Relaxed structures: CmAs

The outermost plane of Cm on both faces of a (001) film of CmAs was replaced by Y, Sn or Er. The film has 8 atoms in its cell. They relaxed, at the in-plane lattice that an earlier step gave it.

A (001) film of CmAs, about 12 Å thick, spin-polarized, relaxed in PBEsol:
8
Lattice="4.1148 0 0 0 4.1148 0 0 0 21.7291" pbc="T T F"
As 2.057 2.057 6.443
Cm 0 0 6.579
As 0 0 9.428
Cm 2.057 2.057 9.395
Cm 0 0 12.334
As 2.057 2.057 12.301
Cm 2.057 2.057 15.15
As 0 0 15.286

A (001) film of CmAs, about 12 Å thick, with Y for the outermost Cm, spin-polarized, relaxed in PBEsol:
8
Lattice="4.1148 0 0 0 4.1148 0 0 0 21.8431" pbc="T T F"
As 2.057 2.057 6.509
Y 0 0 6.672
Cm 2.057 2.057 9.439
As 0 0 9.492
Cm 0 0 12.404
As 2.057 2.057 12.351
Y 2.057 2.057 15.171
As 0 0 15.334

A (001) film of CmAs, about 12 Å thick, with Sn for the outermost Cm, spin-polarized, relaxed in PBEsol:
8
Lattice="4.1148 0 0 0 4.1148 0 0 0 21.8431" pbc="T T F"
As 2.057 2.057 6.417
Sn 0 0 6.789
Cm 2.057 2.057 9.339
As 0 0 9.552
As 2.057 2.057 12.291
Cm 0 0 12.504
Sn 2.057 2.057 15.054
As 0 0 15.426

A (001) film of CmAs, about 12 Å thick, with Er for the outermost Cm, spin-polarized, relaxed in PBEsol:
8
Lattice="4.1148 0 0 0 4.1148 0 0 0 21.8431" pbc="T T F"
As 2.057 2.057 6.515
Er 0 0 6.631
Cm 2.057 2.057 9.436
As 0 0 9.499
As 2.057 2.057 12.345
Cm 0 0 12.407
Er 2.057 2.057 15.212
As 0 0 15.328
